PdPtSiGe (Pmc21)

This crystal was modelled from PdNiGe2 (Pmm2; itself made from NiSi by substitution) by replacing Ni by Pt, then relaxing it anew from a structure of space group Pmc21, then replacing 50% of the Ge by Si in an ordered pattern.

VASP relaxed the cell in PBEsol, with PBE PAW potentials (Si, Ge_d, Pd, Pt), a 500 eV cutoff, Gaussian smearing of 0.1 eV. A copy was also relaxed with the machine-learned potential MACE-MPA-0.

Computing times, on virtual CPUs of a shared server
Method | k-points | One run
PBEsol (VASP) | 11×7×7 | 4.6 min on 1 CPU
LAK (VASP) | 11×7×7 | 5.7 min on 2 CPUs
MACE-MPA-0 | n/a | under 1 s on 1 CPU
One run is the wall time to compute the 8-atom cell from scratch, at fixed geometry with those k-points, plus any analysis of its bands, orbitals and charges, which differs between methods.

The density of states is a broadened average over interpolated bands, and can be 20% or more from the value at the Fermi level itself.

data_PdPtSiGe
_symmetry_space_group_name_H-M 'Pmc21'
_symmetry_Int_Tables_number 26
_cell_length_a 3.601
_cell_length_b 6.079
_cell_length_c 5.616
_cell_angle_alpha 90
_cell_angle_beta 90
_cell_angle_gamma 90
loop_
_atom_site_label
_atom_site_fract_x
_atom_site_fract_y
_atom_site_fract_z
Pt1 0.5 0.0575 0.4959
Ge1 0.5 0.6647 0.3197
Si1 0 0.1648 0.184
Pd1 0 0.5625 0.0004

At 0 K, MACE-MPA-0 finds no imaginary vibration in a supercell of 64 atoms. Its PBEsol energy of mixing from PdPtGe2 and PdPtSi2 in the Pmc21 structure is +6 meV/atom.

Method | Formation energy (eV/atom) | Volume per atom (Å³) | Bulk modulus (GPa) | Density of states within 0.4 eV of E_F (states/eV per atom)
PBEsol | −0.590 | 15.36 | n/a | 0.27
MACE-MPA-0 | −0.541 | 15.78 | 144 | n/a

It has no band gap in PBEsol.